Relaxed structures: CuGaSiO4

In CuGaSiO4, one Si atom in 4 was replaced by Al, Ge or Sb. All runs used one cell of 28 atoms, in which the atoms and the lattice relaxed.

CuGaSiO4 (I212121), relaxed in r2SCAN (our DFT code):
{"group": "I2_12_12_1", "cell": {"a": 6.725, "b": 6.767, "c": 6.913}, "sites": [["Cu", "4a", 0.1501, 0, 0.25], ["Ga", "4c", 0, 0.25, 0.651], ["O", "8d", 0.0489, 0.4639, 0.4925], ["O", "8d", 0.225, 0.2595, 0.8088], ["Si", "4b", 0.25, 0.3997, 0]]}

CuGaSiO4 (I212121), relaxed in PBEsol (our DFT code):
{"group": "I2_12_12_1", "cell": {"a": 6.737, "b": 6.756, "c": 6.897}, "sites": [["Cu", "4a", 0.1532, 0, 0.25], ["Ga", "4c", 0, 0.25, 0.6499], ["O", "8d", 0.0472, 0.4649, 0.49], ["O", "8d", 0.2262, 0.2583, 0.8071], ["Si", "4b", 0.25, 0.3995, 0]]}

CuGaSiO4 (I212121), relaxed in vdW-DF3-opt2 (Quantum ESPRESSO):
{"group": "I2_12_12_1", "cell": {"a": 6.745, "b": 6.801, "c": 6.952}, "sites": [["Cu", "4a", 0.1529, 0, 0.25], ["Ga", "4c", 0, 0.25, 0.6508], ["O", "8d", 0.0467, 0.465, 0.4915], ["O", "8d", 0.2278, 0.2599, 0.8074], ["Si", "4b", 0.25, 0.3999, 0]]}

CuGaSiO4 (I212121), relaxed in r2SCAN+D3(BJ) (our DFT code):
{"group": "I2_12_12_1", "cell": {"a": 6.682, "b": 6.759, "c": 6.893}, "sites": [["Cu", "4a", 0.1503, 0, 0.25], ["Ga", "4c", 0, 0.25, 0.6508], ["O", "8d", 0.0477, 0.4643, 0.4926], ["O", "8d", 0.2262, 0.2599, 0.8082], ["Si", "4b", 0.25, 0.3997, 0]]}

Al substituting for Si in CuGaSiO4 (I212121), 1 in 4, spin-polarized, relaxed in r2SCAN (our DFT code):
28
Lattice="0 7.0516 0.072 6.5148 0 0 0 -0.0743 -6.9034" pbc="T T T"
Cu 5.01 0.901 -6.75
Cu 1.55 2.397 -6.836
O 3.187 3.662 -6.489
O 3.417 6.756 -6.538
Ga 0.004 5.177 -6.199
Al 2.413 -0.056 -5.178
O 1.409 1.4 -5.163
O 5.059 2.138 -5.188
Si 4.095 3.47 -5.142
O 5.059 4.803 -5.095
O 1.409 5.54 -5.121
Ga 0.004 1.763 -4.084
O 3.187 3.278 -3.794
O 3.417 0.185 -3.745
Cu 5.01 6.039 -3.533
Cu 1.55 4.543 -3.447
O 6.469 0.217 -3.033
O 0.004 3.275 -3.001
Ga 3.277 1.705 -2.755
O 4.653 4.861 -1.785
Si 0.912 -0.019 -1.726
O 1.814 1.35 -1.651
Si 5.565 3.507 -1.69
O 1.814 5.664 -1.728
O 4.653 2.153 -1.595
Ga 3.277 5.309 -0.625
O 0.004 3.739 -0.378
O 6.469 6.797 -0.347

Al substituting for Si in CuGaSiO4 (I212121), 1 in 4, spin-polarized, relaxed in PBEsol (our DFT code):
28
Lattice="0 7.0986 0.0675 6.4566 0 0 0 -0.0704 -6.8957" pbc="T T T"
Cu 1.506 2.387 -6.829
Cu 4.982 0.935 -6.743
O 3.13 3.682 -6.499
O 3.414 6.811 -6.548
Ga 0.003 5.219 -6.198
Al 2.414 -0.053 -5.172
O 1.414 1.414 -5.157
O 4.999 2.153 -5.191
Si 4.034 3.496 -5.138
O 4.999 4.84 -5.085
O 1.414 5.579 -5.119
Ga 0.003 1.774 -4.078
O 3.13 3.311 -3.777
O 3.414 0.182 -3.728
Cu 4.982 6.057 -3.533
Cu 1.506 4.606 -3.447
O 6.391 0.22 -3.037
O 0.029 3.3 -3.008
Ga 3.25 1.721 -2.76
O 4.622 4.898 -1.796
Si 0.899 -0.018 -1.724
Si 5.526 3.532 -1.69
O 1.792 5.698 -1.743
O 1.792 1.365 -1.638
O 4.622 2.165 -1.584
Ga 3.25 5.343 -0.621
O 0.029 3.763 -0.372
O 6.391 6.843 -0.344

Ge substituting for Si in CuGaSiO4 (I212121), 1 in 4, relaxed in r2SCAN (our DFT code):
28
Lattice="0 6.8057 0.0402 6.8074 0 0 0 -0.0409 -6.9045" pbc="T T T"
Cu 5.209 0.702 -6.832
O 3.445 3.531 -6.489
O 3.432 6.579 -6.543
Ga 6.775 5.041 -6.202
Ge 2.384 -0.031 -5.178
O 1.414 1.445 -5.229
O 5.312 2.024 -5.199
Si 4.381 3.372 -5.158
O 5.312 4.72 -5.117
O 1.414 5.299 -5.087
Ga 6.775 1.703 -4.114
O 3.432 0.165 -3.773
O 3.445 3.214 -3.827
Cu 5.209 6.042 -3.485
Cu 1.697 4.038 -3.367
O 0.082 0.176 -3.05
O 6.723 3.215 -3.023
Ga 3.398 1.7 -2.727
O 4.853 4.751 -1.765
O 1.937 5.436 -1.761
Si 1.025 -0.01 -1.726
O 1.937 1.349 -1.651
Si 5.768 3.393 -1.706
O 4.853 2.034 -1.647
Ga 3.398 5.085 -0.685
O 6.723 3.57 -0.389
O 0.082 6.61 -0.362
Cu 1.697 2.747 -0.045

Ge substituting for Si in CuGaSiO4 (I212121), 1 in 4, relaxed in PBEsol (our DFT code):
28
Lattice="0 6.8328 0.0371 6.791 0 0 0 -0.038 -6.8778" pbc="T T T"
Cu 5.202 0.714 -6.799
O 3.427 3.537 -6.481
O 3.445 6.615 -6.534
Ga 6.762 5.065 -6.172
Ge 2.382 -0.029 -5.158
O 1.425 1.471 -5.227
O 5.29 2.026 -5.193
Si 4.365 3.388 -5.14
O 5.29 4.75 -5.086
O 1.425 5.305 -5.052
Ga 6.762 1.711 -4.107
O 3.427 3.239 -3.799
O 3.445 0.16 -3.746
Cu 5.202 6.062 -3.481
Cu 1.687 4.04 -3.355
O 0.069 0.172 -3.051
O 6.713 3.236 -3.025
Ga 3.386 1.708 -2.713
O 4.848 4.781 -1.772
O 1.921 5.449 -1.773
Si 1.018 -0.01 -1.719
Si 5.752 3.407 -1.701
O 1.921 1.364 -1.628
O 4.848 2.033 -1.629
Ga 3.386 5.106 -0.689
O 6.713 3.578 -0.376
O 0.069 6.641 -0.351
Cu 1.687 2.774 -0.047

Ge substituting for Si in CuGaSiO4 (I212121), 1 in 4, relaxed in vdW-DF3-opt2 (Quantum ESPRESSO):
28
Lattice="0 6.8287 0.0369 6.8431 0 0 0 -0.0375 -6.9376" pbc="T T T"
Cu 5.235 0.7 -6.872
O 3.454 6.63 -6.593
O 3.466 3.522 -6.535
Ga 6.81 5.062 -6.235
O 1.437 1.483 -5.255
Ge 2.392 -0.028 -5.203
O 5.328 2.017 -5.227
Si 4.403 3.386 -5.185
O 5.328 4.756 -5.142
O 1.437 5.289 -5.114
Ga 6.81 1.711 -4.135
O 3.454 0.142 -3.776
O 3.466 3.25 -3.834
Cu 5.235 6.072 -3.497
Cu 1.7 4.039 -3.39
O 0.088 0.157 -3.077
O 6.754 3.249 -3.05
Ga 3.414 1.706 -2.745
O 4.888 4.785 -1.774
O 1.937 5.438 -1.776
Si 1.034 -0.009 -1.734
O 1.937 1.372 -1.656
O 4.888 2.025 -1.658
Si 5.794 3.405 -1.716
Ga 3.414 5.104 -0.686
O 6.754 3.561 -0.382
O 0.088 6.653 -0.354
Cu 1.7 2.771 -0.042
